Monoclinic Sc2Ag2HfZrS8 from first principles

Sc2Ag2HfZrS8 was derived from ScAgZrS4 (Imma) by replacing 50% of the Zr by Hf in an ordered pattern.

How was it computed?
Structure relaxed by HSE06 in the program VASP. Relaxed separately: r2SCAN (VASP) and the machine-learned potential PET-OMat-S.

Computing times, on virtual CPUs of a shared AMD EPYC server
Method | k-points | One run
HSE06 (VASP) | 2×2×2 | 7 min on 16 CPUs
r2SCAN (VASP) | 5×5×5 | 4 min on 12 CPUs
SCAN (VASP) | 5×5×5 | 4.7 min on 8 CPUs
MGGAC (VASP) | 5×5×5 | 3.6 min on 8 CPUs
LC-ωPBE (VASP) | 3×3×3 | 20 min on 16 CPUs
PET-OMat-S | n/a | under 1 s on 1 CPU
One run is the wall time to compute the 14-atom cell from scratch, at fixed geometry with those k-points, plus any analysis of its bands, orbitals and charges, which differs between methods. Semilocal runs correct the energies, forces and stresses of HSE06 (VASP) for a coarse k-mesh, and a single run's time leaves them out.

The formation energy's elemental references include the S8 molecule. The HSE06 k-mesh is coarse, which can put its gap about 0.05 eV off.

Where are the atoms?
data_Sc2Ag2HfZrS8
_symmetry_space_group_name_H-M 'C2/m'
_symmetry_Int_Tables_number 12
_cell_length_a 13.105
_cell_length_b 7.608
_cell_length_c 7.556
_cell_angle_alpha 90
_cell_angle_beta 124.99
_cell_angle_gamma 90
loop_
_atom_site_label
_atom_site_fract_x
_atom_site_fract_y
_atom_site_fract_z
S1 0.4927 0.2283 0.2404
S2 0.7352 0 0.2151
S3 0.2631 0 0.2426
Sc1 0.25 0.25 0
Hf1 0 0.5 0
Zr1 0 0.5 0.5
Ag1 0.1289 0 0.3802

What does the calculation predict?
Property | HSE06 | r2SCAN | PET-OMat-S
Band gap (eV) | 1.50 | 0.88 | n/a
Formation energy (eV/atom) | −1.583 | −1.635 | −1.406
Volume per atom (Å³) | 22.04 | 21.96 | 22.21
Bulk modulus (GPa) | n/a | n/a | 69
Harmonic-mean electron mass (m_e) | n/a | 0.358 | n/a
Harmonic-mean hole mass (m_e) | n/a | 0.41 | n/a

In HSE06 the gap is direct; the valence edge is mainly S p and Ag d. LC-ωPBE typically makes a semiconductor's gap 4.5 eV too wide. The hybrid LC-ωPBE in the program VASP disagrees on the band gap, giving 6.11 eV. PBEsol in the program VASP disagrees on the harmonic-mean electron mass, giving 0.217 m_e.

What is known of its stability?
At 0 K, PET-OMat-S finds no imaginary vibration at the zone centre.